Relaxed structures from a DFT study of interstitial Mn in TiO2 (P42/mnm)

They can include metastable forms and reference structures, such as a clean host or a free molecule. Learned potentials proposed many of the starting structures, and made any amorphous part.

A periodic cell (MnO128Ti64, charge +2, atomic moments summing to 2.9 μB), relaxed in r2SCAN:
193
Lattice="-9.1927 -9.1927 0 9.1927 -9.1927 0 0 -9.1927 11.8124" pbc="T T T"
O 1.282 -16.851 0
O -1.374 -15.196 0
Ti -4.587 -13.797 0.002
Ti 0 -13.779 -0.001
Ti 4.627 -13.757 0.003
O -3.216 -12.376 0
O 1.395 -12.383 0
O 5.998 -12.384 0
O -5.871 -10.723 0
O -1.407 -10.584 0.001
O 3.206 -10.587 0
O 7.781 -10.596 0.001
Mn -6.892 -9.191 0
Ti 4.608 -9.193 0.001
Ti 8.939 -9.118 0.005
O -3.179 -7.781 0.001
O 1.396 -7.79 0.002
O 6.009 -7.793 0.001
O -5.964 -5.989 0
O -1.398 -5.995 0.002
O 3.207 -5.996 0
Ti -0.027 -4.62 0.001
O 1.375 -3.198 0
O -8.202 -10.025 1.401
O -5.61 -8.372 1.378
O -0.942 -17.488 1.536
Ti -2.319 -16.058 1.482
Ti 2.32 -15.936 1.531
O -3.688 -14.68 1.473
O 0.92 -14.645 1.489
O -5.51 -12.927 1.489
O -0.903 -12.889 1.472
O 3.697 -12.886 1.48
Ti -6.912 -11.637 1.532
Ti -2.258 -11.509 1.485
Ti 2.299 -11.48 1.469
Ti 6.895 -11.498 1.503
O -3.65 -10.08 1.534
O 0.901 -10.088 1.472
O 5.508 -10.089 1.481
O -0.908 -8.288 1.483
O 3.702 -8.291 1.472
Ti -2.288 -6.88 1.497
Ti 2.305 -6.894 1.471
O -3.681 -5.475 1.478
O 0.904 -5.494 1.48
O -0.91 -3.709 1.48
O 1.408 -16.959 2.94
O -6.001 -10.614 2.94
O 7.839 -10.607 2.941
Ti 0.009 -9.192 2.945
Ti 4.602 -9.183 2.946
O -3.246 -7.774 2.938
Ti 0.074 -18.385 2.964
O -3.207 -16.967 2.96
O -1.395 -15.174 2.952
O 3.224 -15.176 2.975
Ti -4.572 -13.804 2.99
Ti -0.011 -13.765 2.992
Ti 4.627 -13.757 2.951
O -7.811 -12.403 2.979
O -3.196 -12.396 2.952
O 1.392 -12.377 2.953
O 5.999 -12.373 2.962
O -1.383 -10.603 2.959
O 3.201 -10.587 2.951
Ti -4.656 -9.197 2.966
O 1.402 -7.792 2.95
O -1.399 -6.008 2.963
O 3.211 -6.001 2.953
Ti -0.022 -4.626 2.952
O 0.92 -19.278 4.438
O -0.88 -17.487 4.416
O 3.681 -17.488 4.435
Ti -2.265 -16.093 4.422
O -3.686 -14.687 4.443
O 0.9 -14.681 4.428
O 5.505 -14.68 4.431
O -5.489 -12.889 4.429
O -0.905 -12.884 4.442
O 3.7 -12.881 4.426
O 8.289 -12.894 4.43
Ti -2.321 -11.484 4.425
Ti 2.296 -11.489 4.41
Ti 6.928 -11.464 4.439
O -3.714 -10.085 4.409
O 0.906 -10.082 4.434
O 5.51 -10.083 4.426
O -0.909 -8.297 4.424
O 3.696 -8.297 4.433
Ti -2.329 -6.919 4.436
Ti 2.312 -6.89 4.413
O 0.9 -5.499 4.427
Ti 2.287 -16.088 4.473
Ti -6.872 -11.485 4.471
O -1.395 -19.773 5.913
Ti -0.006 -18.375 5.922
Ti 4.604 -18.386 5.923
O -3.196 -16.991 5.9
O 1.394 -16.979 5.912
O -5.992 -15.182 5.905
O -1.396 -15.195 5.914
O 3.2 -15.183 5.908
Ti -4.588 -13.781 5.925
Ti -0.005 -13.795 5.926
Ti 4.605 -13.775 5.888
O -7.792 -12.389 5.909
O -3.193 -12.374 5.914
O 1.401 -12.388 5.905
O 5.998 -12.376 5.9
O -5.984 -10.593 5.913
O -1.397 -10.577 5.901
O 3.208 -10.594 5.902
Ti -0.004 -9.185 5.89
Ti 4.607 -9.196 5.893
O -3.194 -7.803 5.913
O 1.394 -7.786 5.9
O -1.398 -6.005 5.9
Ti -0.004 -4.602 5.888
Ti -6.912 -16.09 7.344
Ti 2.316 -11.486 7.341
O -0.905 -22.078 7.372
Ti -2.322 -20.67 7.392
Ti 2.287 -20.676 7.401
O -3.709 -19.278 7.397
O 0.905 -19.274 7.381
O -5.51 -17.485 7.377
O -0.91 -17.489 7.388
O 3.696 -17.488 7.379
Ti -2.33 -16.108 7.374
Ti 2.307 -16.084 7.402
Ti 6.922 -16.089 7.388
O -8.294 -14.682 7.385
O -3.689 -14.677 7.384
O 0.901 -14.69 7.388
O 5.506 -14.688 7.371
O -5.491 -12.879 7.386
O -0.902 -12.892 7.383
O 3.701 -12.892 7.385
Ti -2.264 -11.462 7.375
O -3.681 -10.082 7.388
O 0.921 -10.084 7.378
O -0.875 -8.295 7.404
Ti -0.014 -22.957 8.822
Ti -4.668 -18.386 8.849
O -5.973 -15.169 8.835
Ti 4.613 -13.811 8.824
O 1.377 -12.396 8.839
Ti 0.067 -9.186 8.847
O -3.197 -21.591 8.861
O 1.392 -21.57 8.861
O -1.384 -19.796 8.852
O 3.2 -19.778 8.863
Ti -0.007 -18.389 8.87
Ti 4.602 -18.377 8.868
O -7.782 -16.958 8.874
O -3.237 -16.966 8.873
O 1.401 -16.984 8.863
O 5.985 -16.968 8.853
O -1.397 -15.199 8.852
O 3.21 -15.195 8.861
O 7.798 -15.175 8.861
Ti -0.023 -13.817 8.863
Ti -4.574 -13.748 8.859
O -3.193 -12.371 8.851
O -1.345 -10.606 8.877
O 3.195 -10.613 8.873
O 0.921 -23.838 10.325
O -0.903 -22.082 10.341
O 3.697 -22.076 10.334
Ti -2.274 -20.716 10.334
Ti 2.3 -20.673 10.342
O -3.649 -19.276 10.276
O 0.9 -19.279 10.341
O 5.509 -19.281 10.332
O -0.905 -17.483 10.332
O 3.702 -17.484 10.342
O 8.252 -17.491 10.28
Ti -2.3 -16.068 10.307
Ti 2.298 -16.093 10.343
Ti 6.872 -16.059 10.329
Ti -6.868 -15.935 10.283
O -3.681 -14.671 10.334
O 0.905 -14.686 10.334
O 5.504 -14.682 10.341
O -0.911 -12.903 10.336
O 3.683 -12.927 10.325
Ti 2.283 -11.64 10.283
Ti -2.301 -11.5 10.315
O -5.582 -17.547 10.412
O 1.019 -10.009 10.435
Ti -4.334 -18.453 11.809
Ti -0.005 -18.372 11.809

A periodic cell (MnO128Ti64, charge +4, atomic moments summing to 2.9 μB), relaxed in r2SCAN:
193
Lattice="-9.1927 -9.1927 0 9.1927 -9.1927 0 0 -9.1927 11.8124" pbc="T T T"
O 1.285 -16.875 0
O -1.378 -15.199 0
Ti -0.017 -13.769 0.002
Ti 4.616 -13.75 0.002
O -3.218 -12.38 -0.001
O 1.391 -12.386 0.001
O 5.987 -12.378 -0.001
O -5.88 -10.704 0
O -1.422 -10.581 -0.001
O 3.205 -10.595 -0.001
Ti -4.25 -9.255 -0.001
Mn -6.894 -9.193 0
Ti 4.61 -9.206 0.003
Ti 8.847 -9.131 0.001
O -3.197 -7.766 0
O 1.392 -7.791 0.001
O 6.019 -7.804 0.001
O -5.972 -5.993 0.001
O -1.391 -6.008 0
O 3.206 -6 -0.001
O -1.399 -1.427 0
O -8.099 -9.94 1.295
O -5.691 -8.446 1.296
O -0.941 -17.498 1.536
Ti -2.326 -16.039 1.48
Ti 2.302 -15.912 1.536
O -3.691 -14.683 1.474
O 0.914 -14.648 1.485
O -5.509 -12.932 1.484
O -0.903 -12.895 1.474
O 3.693 -12.891 1.485
Ti -6.897 -11.671 1.53
Ti -2.252 -11.521 1.49
Ti 2.297 -11.476 1.468
Ti 6.895 -11.535 1.519
O -3.656 -10.081 1.535
O 0.893 -10.088 1.469
O 5.514 -10.094 1.479
O -0.915 -8.293 1.48
O 3.704 -8.297 1.47
Ti -2.284 -6.856 1.512
Ti 2.306 -6.903 1.472
O -3.675 -5.47 1.472
O 0.906 -5.495 1.485
O -0.92 -3.724 1.473
O 1.406 -16.954 2.938
Ti 4.627 -13.76 2.949
O -6.003 -10.625 2.939
O 7.861 -10.613 2.925
Ti -0.002 -9.19 2.933
Ti 4.615 -9.189 2.931
O -3.265 -7.774 2.924
Ti 0.065 -18.337 3.014
O -3.206 -16.969 2.96
O -1.393 -15.178 2.952
O 3.248 -15.204 2.962
Ti -4.58 -13.807 3.003
Ti -0.006 -13.767 3.005
O -7.841 -12.373 2.962
O -3.2 -12.399 2.952
O 1.386 -12.38 2.952
O 6.003 -12.375 2.97
O -1.388 -10.608 2.96
O 3.2 -10.591 2.951
Ti -4.652 -9.234 3.012
O 1.399 -7.794 2.951
O -1.404 -6.011 2.97
O 3.213 -6.006 2.953
Ti -0.024 -4.631 2.95
O 0.922 -19.271 4.434
O -0.875 -17.486 4.404
O 3.676 -17.5 4.432
Ti -2.285 -16.078 4.419
O -3.685 -14.685 4.443
O 0.906 -14.683 4.426
O 5.503 -14.682 4.433
O -5.501 -12.896 4.426
O -0.91 -12.893 4.442
O 3.694 -12.892 4.42
O 8.287 -12.898 4.433
Ti -2.313 -11.506 4.427
Ti 2.294 -11.492 4.4
Ti 6.946 -11.453 4.446
O -3.721 -10.092 4.403
O 0.905 -10.084 4.432
O 5.514 -10.086 4.424
O -0.917 -8.302 4.424
O 3.692 -8.302 4.432
Ti -2.347 -6.934 4.444
Ti 2.313 -6.894 4.408
O 0.905 -5.495 4.42
Ti 2.296 -16.087 4.485
Ti -6.881 -11.484 4.474
O 1.395 -21.583 5.907
O -1.395 -19.771 5.917
O -3.201 -17.001 5.895
O 1.391 -16.977 5.911
O -5.991 -15.188 5.905
O -1.398 -15.204 5.916
O 3.202 -15.188 5.908
Ti -4.593 -13.774 5.936
Ti -0.01 -13.811 5.934
Ti 4.606 -13.767 5.878
O -3.198 -12.373 5.916
O 1.395 -12.39 5.903
O 5.995 -12.374 5.897
O -5.987 -10.601 5.912
O -1.395 -10.577 5.896
O 3.205 -10.602 5.902
Ti 0.004 -9.191 5.862
Ti 4.593 -9.196 5.862
O -3.201 -7.809 5.915
O 1.391 -7.785 5.901
O -1.397 -6.013 5.897
Ti -0.002 -4.611 5.876
Ti 0.004 -18.383 5.95
Ti 4.593 -18.388 5.951
Ti -6.907 -16.093 7.337
Ti 2.3 -11.492 7.327
O -0.91 -22.086 7.37
Ti -2.311 -20.694 7.393
Ti 2.284 -20.686 7.404
O -3.721 -19.285 7.409
O 0.904 -19.277 7.38
O -5.517 -17.5 7.379
O -0.918 -17.494 7.388
O 3.692 -17.495 7.381
Ti -2.349 -16.126 7.367
Ti 2.302 -16.086 7.412
Ti 6.91 -16.072 7.385
O -8.287 -14.683 7.387
O -3.691 -14.682 7.379
O 0.903 -14.687 7.392
O 5.506 -14.686 7.37
O -5.501 -12.891 7.393
O -0.906 -12.896 7.379
O 3.69 -12.897 7.386
Ti -2.249 -11.451 7.368
O -3.679 -10.084 7.388
O 0.92 -10.08 7.38
O -0.874 -8.293 7.409
Ti -0.016 -22.965 8.809
Ti -4.661 -18.435 8.798
O -1.406 -15.204 8.841
Ti 4.603 -13.812 8.807
O -3.191 -12.375 8.842
Ti 0.057 -9.151 8.8
O -3.202 -21.594 8.86
O 1.384 -21.573 8.86
O -1.39 -19.802 8.853
O 3.198 -19.784 8.861
Ti -0.018 -18.389 8.882
Ti 4.598 -18.389 8.879
O -7.786 -16.954 8.874
O -3.265 -16.965 8.888
O 1.397 -16.988 8.861
O 5.986 -16.97 8.852
O -5.948 -15.205 8.851
O 3.211 -15.198 8.861
O 7.797 -15.179 8.86
Ti -4.572 -13.755 8.862
Ti -0.031 -13.819 8.863
O 1.349 -12.375 8.851
O -1.331 -10.611 8.888
O 3.19 -10.625 8.874
O 0.914 -23.84 10.328
O -0.904 -22.088 10.339
O 3.69 -22.084 10.327
Ti -2.27 -20.732 10.332
Ti 2.291 -20.675 10.341
O -3.655 -19.274 10.276
O 0.892 -19.281 10.342
O 5.512 -19.285 10.332
O -0.917 -17.485 10.333
O 3.704 -17.49 10.343
O 8.253 -17.498 10.277
Ti 2.299 -16.102 10.344
Ti 6.848 -16.058 10.323
Ti -2.299 -16.044 10.293
Ti -6.891 -15.908 10.282
O -3.676 -14.662 10.339
O 0.904 -14.687 10.327
O 5.5 -14.684 10.338
O -0.92 -12.915 10.34
O 3.683 -12.931 10.328
Ti 2.295 -11.667 10.276
Ti -2.312 -11.529 10.3
O -5.689 -17.639 10.518
O 1.095 -9.941 10.517
Ti -0.013 -18.372 11.81
Ti -0.019 -13.828 11.81
Ti 4.614 -13.809 11.811
O 1.377 -12.393 11.811

A periodic cell (MnO128Ti64, charge +6, atomic moments summing to 1.1 μB), relaxed in r2SCAN:
193
Lattice="-9.1927 -9.1927 0 9.1927 -9.1927 0 0 -9.1927 11.8124" pbc="T T T"
O 1.39 -16.996 0.01
O -1.388 -15.211 0.003
Ti 4.534 -13.747 0.026
O -5.951 -10.619 0.008
O -1.398 -10.62 0.038
O 3.178 -10.607 0.015
Ti -9.155 -9.241 0.023
Ti 4.558 -9.215 0.018
O -3.206 -7.778 0.002
O -5.988 -6.01 0.002
Ti 0.037 -4.596 0.024
O 1.423 -3.192 0.028
O -1.383 -1.417 0.002
O -3.196 -12.388 0.053
Ti -2.276 -16.165 1.441
O -3.667 -14.735 1.443
O 0.936 -14.681 1.44
Ti 2.271 -6.927 1.405
Ti -2.321 -6.82 1.446
O -0.893 -17.524 1.475
Ti 2.319 -16.107 1.483
O -5.507 -12.97 1.475
O -0.934 -12.934 1.498
O 3.638 -12.903 1.5
Ti -6.77 -11.526 1.495
Ti -2.312 -11.533 1.499
Ti 2.175 -11.456 1.478
Ti 6.879 -11.501 1.508
O -8.229 -10.093 1.502
O -3.623 -10.05 1.518
O 5.494 -10.101 1.475
O 0.893 -10.044 1.472
O -5.523 -8.323 1.456
O -0.958 -8.293 1.45
O 3.682 -8.31 1.478
O -3.698 -5.463 1.466
O 0.912 -5.504 1.48
O -0.895 -3.703 1.478
Ti 0.007 -18.407 2.932
O -3.197 -17.013 2.947
O 1.375 -16.97 2.95
Ti -4.581 -14.015 2.891
Ti 0.026 -13.943 2.858
Ti 4.586 -13.816 2.933
O -7.78 -12.381 2.937
O 3.184 -10.609 2.937
Ti -4.587 -9.041 2.919
Ti -0.051 -9.021 2.877
O -3.226 -7.711 2.944
O 3.192 -6.05 2.942
O -1.384 -5.983 2.946
O -1.376 -15.236 2.954
O 3.216 -15.208 2.95
O -3.345 -12.391 2.953
O 5.983 -12.394 2.96
O 1.215 -12.284 3.044
O 7.807 -10.604 2.958
Ti 4.608 -9.18 2.955
O 1.386 -7.796 2.958
Ti -0.01 -4.597 2.953
O -5.772 -10.726 3.064
O -1.201 -10.671 3.079
O 0.945 -19.275 4.432
O -0.895 -17.52 4.433
O 3.649 -17.486 4.432
Ti -2.267 -16.156 4.429
Ti 2.276 -16.104 4.435
O -3.686 -14.757 4.43
O 0.919 -14.676 4.429
O 5.502 -14.658 4.431
O -5.48 -12.963 4.431
O -0.952 -12.98 4.407
O 3.66 -12.922 4.434
O 8.308 -12.889 4.433
Ti -4.116 -11.612 4.435
Ti -7.046 -11.51 4.437
Ti 2.481 -11.502 4.421
Ti 6.891 -11.508 4.44
O 0.884 -10.086 4.423
O 5.484 -10.112 4.432
O -3.599 -9.875 4.432
O -0.923 -8.259 4.432
O 3.681 -8.315 4.431
Ti 2.304 -6.901 4.416
Ti -2.307 -6.833 4.434
O 0.923 -5.494 4.429
Mn -0.382 -11.382 4.494
O 1.118 -12.238 5.759
O -5.771 -10.729 5.794
O -1.233 -10.662 5.795
O 1.412 -21.576 5.926
O -1.386 -19.796 5.91
Ti -4.565 -18.391 5.907
Ti 0.002 -18.406 5.926
O -3.194 -17.014 5.914
O 1.373 -16.967 5.914
O 5.966 -16.903 5.919
O -6.001 -15.245 5.912
O -1.384 -15.228 5.902
O 3.217 -15.21 5.91
Ti 4.582 -13.807 5.934
O -3.337 -12.393 5.911
O 5.983 -12.393 5.911
O 3.184 -10.616 5.922
O 1.389 -7.785 5.901
O -1.382 -5.984 5.915
Ti 0.003 -4.616 5.903
Ti 4.613 -18.241 5.951
Ti -4.591 -14.019 5.978
Ti 0.033 -13.941 5.98
Ti -0.017 -8.979 5.988
O -3.627 -10.053 7.347
O -0.895 -22.09 7.383
Ti -2.296 -20.702 7.378
Ti 2.406 -20.719 7.382
O -3.698 -19.295 7.387
O 0.967 -19.286 7.36
O -5.508 -17.502 7.384
O -0.893 -17.522 7.385
O 3.668 -17.513 7.407
Ti -2.268 -16.153 7.415
Ti 2.314 -16.107 7.382
Ti 6.87 -16.006 7.423
O -8.277 -14.698 7.379
O -3.668 -14.737 7.421
O 0.942 -14.662 7.406
O 5.493 -14.652 7.397
O -5.508 -12.973 7.386
O -0.949 -12.933 7.362
O 3.624 -12.897 7.356
Ti -2.35 -11.561 7.407
Ti 2.227 -11.429 7.416
O 0.886 -10.038 7.377
O -0.955 -8.288 7.41
Ti -6.895 -16.122 7.464
Ti 0.046 -22.978 8.829
O 1.424 -21.578 8.833
Ti -4.61 -18.384 8.849
Ti 0.037 -18.428 8.839
O -3.211 -12.392 8.831
O -1.401 -10.623 8.829
O 3.169 -10.601 8.836
O -3.216 -21.576 8.869
O -1.383 -19.804 8.867
O 3.245 -19.812 8.854
Ti 4.644 -18.409 8.887
O -7.813 -16.996 8.872
O -3.199 -17.004 8.864
O 1.389 -16.987 8.853
O 5.986 -16.969 8.856
O -5.988 -15.219 8.873
O -1.383 -15.21 8.855
O 3.207 -15.196 8.856
O 7.806 -15.185 8.868
Ti -4.609 -13.821 8.901
Ti -0.044 -13.763 8.905
Ti 4.555 -13.742 8.854
O 1.363 -12.371 8.86
Ti -0.056 -9.236 8.908
O 0.908 -23.875 10.338
O -0.908 -22.084 10.321
O 3.683 -22.089 10.331
Ti -2.291 -20.686 10.325
Ti 2.299 -20.683 10.335
O -3.686 -19.299 10.331
O 0.906 -19.297 10.333
O 5.508 -19.295 10.343
O -5.495 -17.515 10.349
O -0.907 -17.511 10.318
O 3.695 -17.51 10.324
Ti -2.312 -16.073 10.341
Ti 2.298 -16.091 10.3
Ti 6.893 -16.095 10.339
O -3.694 -14.684 10.348
O 0.909 -14.674 10.331
O 5.496 -14.679 10.319
O -0.908 -12.889 10.349
O 3.686 -12.889 10.344
O 0.905 -10.106 10.338
O 8.286 -17.511 10.353
Ti -6.906 -16.122 10.374
Ti -2.297 -11.488 10.385
Ti 2.284 -11.506 10.359
Ti -0.04 -22.97 11.754
O 1.366 -21.57 11.809
O 5.978 -21.577 11.81
Ti -4.538 -18.422 11.793
Ti -0.042 -18.404 11.754
O 1.375 -16.992 11.797
O 5.993 -17.003 11.806
O -1.386 -15.185 11.805
O 3.205 -15.214 11.806
Ti 4.602 -13.814 11.777

A periodic cell (MnO52Ti26, charge +7), relaxed in HSE06:
79
Lattice="9.1927 0 -2.9531 0 4.5963 -8.8593 4.5963 9.1927 0" pbc="T T T"
Ti 11.525 11.516 -10.46
Ti 6.793 6.751 -10.413
O 10.126 12.897 -10.393
O 8.328 5.483 -10.319
O 10.129 8.416 -10.316
O 8.295 10.123 -10.336
Ti 9.367 4.456 -9.02
Ti 4.637 4.375 -8.909
O 5.879 6.018 -8.868
O 1.398 6.07 -8.871
Ti 4.544 9.362 -8.917
Ti 9.311 9.531 -8.922
O 5.976 10.658 -8.889
O 10.668 10.695 -8.865
O 7.823 12.326 -8.875
O 12.483 12.442 -8.882
O 10.503 6.129 -8.802
O 3.394 7.667 -8.749
O 8.139 7.69 -8.625
O 0.98 3.731 -7.462
O 5.56 3.665 -7.402
O 3.757 5.422 -7.388
O 8.329 5.559 -7.389
Ti 5.08 6.775 -7.399
Ti 2.072 7.004 -7.386
O 10.152 8.299 -7.406
O 5.562 8.516 -7.407
O 3.67 10.139 -7.401
O 8.337 10.098 -7.381
O 12.915 10.098 -7.385
Ti 6.921 11.414 -7.382
Ti 11.698 11.631 -7.415
Mn 8.833 7.074 -7.317
O 10.366 6.19 -6.151
O 8.071 7.686 -6.082
O 3.413 7.661 -6.045
O 3.236 3.126 -5.923
O 7.908 3.255 -5.919
Ti 4.629 4.335 -5.88
O 5.877 6.026 -5.921
Ti 4.619 9.358 -5.909
O 5.985 10.665 -5.905
O 10.704 10.711 -5.92
Ti 9.42 4.471 -5.793
Ti 9.39 9.544 -5.838
O 8.303 5.469 -4.465
Ti 2.641 6.809 -4.5
Ti 11.497 7.028 -4.47
O 5.557 8.332 -4.482
O 10.108 8.36 -4.5
O 12.931 10.122 -4.474
Ti 2.28 2.307 -4.368
Ti 7.07 2.401 -4.391
O 0.977 3.739 -4.44
O 5.576 3.688 -4.411
O 10.213 3.781 -4.372
O 3.702 5.376 -4.434
Ti 6.755 6.737 -4.378
O 8.325 10.098 -4.441
Ti 9.154 0.135 -3.022
O 6.049 1.421 -2.958
Ti 9.133 4.707 -2.967
O 5.978 5.997 -2.969
O 10.598 6.085 -2.995
O 7.778 7.746 -3.024
O 3.265 7.75 -2.996
O 12.4 7.824 -3.047
Ti 9.087 9.052 -3.001
Ti 4.71 9.193 -3.016
O 1.437 1.425 -2.939
O 3.254 3.137 -2.934
O 7.836 3.193 -2.894
Ti 4.623 4.457 -2.892
O 3.696 0.804 -1.499
O 3.645 5.457 -1.542
Ti 6.815 6.992 -1.453
O 5.526 8.347 -1.489
Ti 2.493 2.195 -1.421
O 5.546 3.735 -1.44

A periodic cell (MnO52Ti26, charge +6, net moment 1 μB), relaxed in HSE06:
79
Lattice="9.1927 0 -2.9531 0 4.5963 -8.8593 4.5963 9.1927 0" pbc="T T T"
Ti 6.807 6.779 -10.375
O 8.294 10.122 -10.361
Ti 11.511 11.496 -10.439
O 10.124 12.899 -10.382
O 8.323 5.502 -10.322
O 10.11 8.395 -10.323
Ti 9.282 4.481 -8.967
Ti 4.617 4.388 -8.913
O 5.846 6.026 -8.879
O 1.403 6.062 -8.869
Ti 4.537 9.369 -8.918
Ti 9.267 9.509 -8.924
O 5.966 10.669 -8.897
O 10.651 10.681 -8.874
O 7.814 12.336 -8.892
O 12.472 12.415 -8.878
O 10.506 6.15 -8.775
O 3.377 7.68 -8.754
O 8.096 7.722 -8.684
O 0.966 3.75 -7.433
O 5.546 3.665 -7.407
O 3.749 5.435 -7.385
O 8.366 5.473 -7.412
Ti 5.085 6.777 -7.394
Ti 2.067 6.99 -7.38
O 10.17 8.332 -7.419
O 5.561 8.511 -7.424
O 3.671 10.132 -7.398
O 8.314 10.105 -7.403
O 12.911 10.088 -7.391
Ti 6.893 11.455 -7.397
Ti 11.656 11.589 -7.4
Mn 8.974 7.028 -7.198
O 10.382 6.197 -6.089
O 3.426 7.658 -6.049
O 8.071 7.725 -6.02
O 3.245 3.13 -5.93
O 7.892 3.219 -5.92
Ti 4.638 4.341 -5.882
O 5.871 6.024 -5.923
Ti 4.641 9.357 -5.903
Ti 9.335 9.496 -5.854
O 5.99 10.666 -5.911
O 10.67 10.686 -5.925
Ti 9.373 4.461 -5.845
O 8.298 5.454 -4.472
Ti 2.664 6.83 -4.5
Ti 11.479 7.035 -4.46
O 5.566 8.346 -4.487
O 10.154 8.399 -4.468
O 12.931 10.104 -4.462
Ti 2.301 2.316 -4.373
Ti 7.052 2.353 -4.379
O 0.997 3.725 -4.443
O 5.567 3.681 -4.415
O 10.199 3.771 -4.395
O 3.701 5.383 -4.434
Ti 6.83 6.779 -4.444
O 8.323 10.098 -4.437
Ti 9.168 0.096 -3.001
Ti 9.147 4.672 -3.006
O 6.007 6.017 -3.017
O 10.599 6.074 -2.997
O 3.276 7.751 -2.986
O 7.802 7.762 -3.024
O 12.413 7.815 -3.02
Ti 9.114 9.081 -2.994
Ti 4.72 9.195 -3.008
O 1.438 1.432 -2.944
O 6.043 1.434 -2.933
O 3.269 3.145 -2.937
O 7.834 3.19 -2.911
Ti 4.646 4.487 -2.896
O 3.686 0.816 -1.499
O 3.66 5.47 -1.546
Ti 6.827 6.963 -1.498
O 5.533 8.343 -1.495
Ti 2.485 2.219 -1.423
O 5.559 3.754 -1.44

A periodic cell (MnO52Ti26, charge +5, net moment 2 μB), relaxed in HSE06:
79
Lattice="9.1927 0 -2.9531 0 4.5963 -8.8593 4.5963 9.1927 0" pbc="T T T"
O 10.321 13.054 -10.478
O 8.154 5.484 -10.328
Ti 6.918 7.173 -10.31
O 10.136 8.339 -10.342
O 8.302 10.039 -10.309
Ti 11.561 11.298 -10.305
Mn 2.221 4.549 -8.919
Ti 5.004 4.626 -8.905
O 10.577 6.02 -8.913
O 1.396 6.145 -8.888
O 5.992 6.111 -8.862
O 3.255 7.796 -8.862
O 7.885 12.258 -8.886
O 12.456 12.342 -8.899
Ti 9.171 4.771 -8.849
O 7.855 7.821 -8.837
Ti 9.307 9.136 -8.821
Ti 4.588 9.16 -8.817
O 5.982 10.592 -8.831
O 10.606 10.615 -8.827
O 3.512 5.311 -7.592
O 1.254 3.82 -7.501
O 5.574 3.764 -7.377
O 8.31 5.507 -7.429
Ti 2.269 7.017 -7.363
O 5.549 8.349 -7.362
O 10.177 8.307 -7.359
Ti 11.639 11.5 -7.435
Ti 6.922 7.003 -7.305
O 3.695 10.013 -7.342
O 8.368 10.011 -7.343
O 12.938 10.063 -7.312
Ti 7.023 11.206 -7.345
Ti 4.474 4.549 -5.982
O 5.953 6.052 -5.952
O 3.196 3.155 -5.944
O 7.837 3.219 -5.93
Ti 9.209 4.633 -5.935
O 10.583 6.022 -5.932
O 3.268 7.748 -5.905
O 7.83 7.749 -5.87
O 6.003 10.584 -5.891
O 10.596 10.661 -5.92
Ti 4.667 9.132 -5.797
Ti 9.404 9.254 -5.81
Ti 6.847 2.517 -4.503
O 0.905 3.736 -4.474
O 5.454 3.745 -4.5
O 10.121 3.778 -4.453
O 3.674 5.462 -4.475
O 8.276 5.468 -4.46
Ti 11.486 6.735 -4.454
Ti 6.853 6.856 -4.504
Ti 2.211 2.352 -4.421
Ti 2.392 6.961 -4.387
O 5.52 8.308 -4.354
O 8.307 10.031 -4.43
O 12.731 10.057 -4.439
O 10.278 8.409 -4.306
O 3.238 3.159 -2.984
O 7.799 3.252 -2.983
Ti 4.532 4.631 -3
Ti 9.129 4.697 -2.958
O 5.959 5.983 -2.966
O 7.857 7.678 -2.975
Ti 8.933 9.103 -2.954
O 1.379 1.458 -2.93
O 6.026 1.48 -2.945
O 10.559 5.994 -2.946
O 12.465 7.592 -2.949
O 3.269 7.728 -2.916
Ti 11.972 9.332 -2.936
Ti 4.646 9.242 -2.827
Ti 2.254 2.504 -1.493
O 5.51 3.767 -1.488
O 3.666 5.423 -1.485
Ti 6.843 6.705 -1.499
O 5.823 8.393 -1.406
O 3.516 0.693 -1.322

A periodic cell (MnO52Ti26, charge +4, net moment 3 μB), relaxed in HSE06:
79
Lattice="9.1927 0 -2.9531 0 4.5963 -8.8593 4.5963 9.1927 0" pbc="T T T"
Ti 6.888 7.001 -10.392
O 10.135 12.918 -10.373
O 8.255 5.468 -10.285
O 10.109 8.328 -10.327
O 8.28 10.059 -10.331
Ti 11.503 11.387 -10.266
Mn 2.301 4.596 -8.852
Ti 4.969 4.597 -8.866
O 10.608 6.046 -8.858
O 1.317 6.111 -8.854
O 6.013 6.053 -8.853
O 3.213 7.797 -8.852
O 7.819 7.807 -8.858
Ti 4.597 9.193 -8.853
O 5.983 10.589 -8.853
O 7.88 12.274 -8.851
O 12.418 12.348 -8.87
Ti 9.316 4.719 -8.828
Ti 9.225 9.125 -8.817
O 10.6 10.602 -8.83
O 1.096 3.862 -7.564
O 3.506 5.336 -7.567
O 8.331 5.495 -7.415
Ti 6.942 6.964 -7.364
O 5.523 8.328 -7.376
O 10.114 8.311 -7.364
O 8.292 10.043 -7.364
O 3.698 10.056 -7.367
Ti 11.598 11.514 -7.4
O 5.553 3.732 -7.341
Ti 2.292 7.067 -7.324
O 12.929 10.075 -7.337
Ti 6.922 11.301 -7.349
O 3.201 3.153 -5.911
O 7.807 3.192 -5.899
Ti 4.541 4.514 -5.879
Ti 9.109 4.552 -5.939
O 5.964 6.032 -5.941
O 10.601 6.021 -5.909
O 3.244 7.783 -5.897
O 7.789 7.77 -5.89
Ti 4.632 9.146 -5.903
Ti 9.28 9.238 -5.86
O 5.979 10.612 -5.894
O 10.582 10.598 -5.901
O 5.461 3.715 -4.462
Ti 6.849 6.874 -4.514
O 12.837 10.057 -4.459
Ti 2.301 2.301 -4.424
Ti 6.792 2.275 -4.398
O 0.912 3.722 -4.44
O 10.098 3.747 -4.435
O 3.694 5.476 -4.443
O 8.275 5.48 -4.435
Ti 11.447 6.827 -4.436
O 5.504 8.314 -4.403
O 10.059 8.296 -4.385
O 8.285 10.069 -4.406
Ti 2.348 6.915 -4.332
O 3.219 3.178 -2.952
O 7.789 3.187 -2.969
Ti 9.166 4.667 -2.981
Ti 9.074 9.072 -2.97
Ti 4.658 9.277 -2.967
O 1.4 1.445 -2.934
O 5.972 1.443 -2.93
Ti 4.565 4.644 -2.942
O 5.953 6.007 -2.95
O 10.57 5.983 -2.941
O 7.782 7.744 -2.941
O 12.376 7.736 -2.945
O 3.232 7.758 -2.905
Ti 13.42 9.193 -2.934
Ti 2.273 2.488 -1.497
O 5.499 3.734 -1.479
O 3.674 5.462 -1.47
Ti 6.904 6.723 -1.522
O 3.505 0.735 -1.282
O 5.692 8.454 -1.279
